Relaxed structures: GaAl5PSb4As

Biaxial strain was applied to GaAl5PSb4As in the (100) plane. Positive strain is tensile. Indices refer to the conventional cell of the ordered crystal (Pm). The atoms and the rest of the lattice relaxed, so that the only stress is the imposed one.

GaAl5PSb4As (Pm), -0.75% biaxial strain in the (100) plane, relaxed in PBE (VASP):
{"group": "Pm", "cell": {"a": 7.41, "b": 4.227, "c": 10.344, "beta": 90.17}, "sites": [["Al", "1a", 0.3095, 0, 0.3221], ["Al", "1a", 0.6697, 0, 0.6761], ["Al", "1a", 0.9867, 0, 0.0158], ["Al", "1b", 0.5153, 0.5, 0.9895], ["Al", "1b", 0.8515, 0.5, 0.3229], ["As", "1a", 0.673, 0, 0.918], ["Ga", "1b", 0.1637, 0.5, 0.6718], ["P", "1a", 0.995, 0, 0.2497], ["Sb", "1a", 0.3332, 0, 0.5822], ["Sb", "1b", 0.1649, 0.5, 0.9266], ["Sb", "1b", 0.5026, 0.5, 0.2451], ["Sb", "1b", 0.8349, 0.5, 0.58]]}

GaAl5PSb4As (Pm), +0.75% biaxial strain in the (100) plane, relaxed in PBE (VASP):
{"group": "Pm", "cell": {"a": 7.34, "b": 4.291, "c": 10.5, "beta": 90.23}, "sites": [["Al", "1a", 0.3108, 0, 0.677], ["Al", "1a", 0.6712, 0, 0.323], ["Al", "1a", 0.9878, 0, 0.9833], ["Al", "1b", 0.5156, 0.5, 0.0102], ["Al", "1b", 0.8518, 0.5, 0.6765], ["As", "1a", 0.6725, 0, 0.0823], ["Ga", "1b", 0.1646, 0.5, 0.3281], ["P", "1a", 0.9947, 0, 0.7505], ["Sb", "1a", 0.3328, 0, 0.418], ["Sb", "1b", 0.1631, 0.5, 0.0745], ["Sb", "1b", 0.5015, 0.5, 0.7562], ["Sb", "1b", 0.8335, 0.5, 0.4204]]}

GaAl5PSb4As (Pm), +1.5% biaxial strain in the (100) plane, relaxed in PBE (VASP):
{"group": "Pm", "cell": {"a": 7.307, "b": 4.323, "c": 10.579, "beta": 90.43}, "sites": [["Al", "1a", 0.3114, 0, 0.6766], ["Al", "1a", 0.6718, 0, 0.3227], ["Al", "1a", 0.9882, 0, 0.9829], ["Al", "1b", 0.5159, 0.5, 0.0101], ["Al", "1b", 0.852, 0.5, 0.6763], ["As", "1a", 0.6723, 0, 0.0825], ["Ga", "1b", 0.165, 0.5, 0.3279], ["P", "1a", 0.9946, 0, 0.7507], ["Sb", "1a", 0.3325, 0, 0.418], ["Sb", "1b", 0.1623, 0.5, 0.075], ["Sb", "1b", 0.501, 0.5, 0.7567], ["Sb", "1b", 0.8328, 0.5, 0.4206]]}

GaAl5PSb4As (Pm), +1.5% biaxial strain in the (100) plane, other dimensions held, relaxed in PBE (VASP):
{"group": "Pm", "cell": {"a": 7.374, "b": 4.323, "c": 10.578, "beta": 90.03}, "sites": [["Al", "1a", 0.3113, 0, 0.6769], ["Al", "1a", 0.6714, 0, 0.3231], ["Al", "1a", 0.9882, 0, 0.9834], ["Al", "1b", 0.5155, 0.5, 0.01], ["Al", "1b", 0.8518, 0.5, 0.6764], ["As", "1a", 0.6723, 0, 0.0824], ["Ga", "1b", 0.1648, 0.5, 0.3281], ["P", "1a", 0.995, 0, 0.7508], ["Sb", "1a", 0.3324, 0, 0.4178], ["Sb", "1b", 0.1628, 0.5, 0.0747], ["Sb", "1b", 0.5012, 0.5, 0.7563], ["Sb", "1b", 0.8333, 0.5, 0.4203]]}
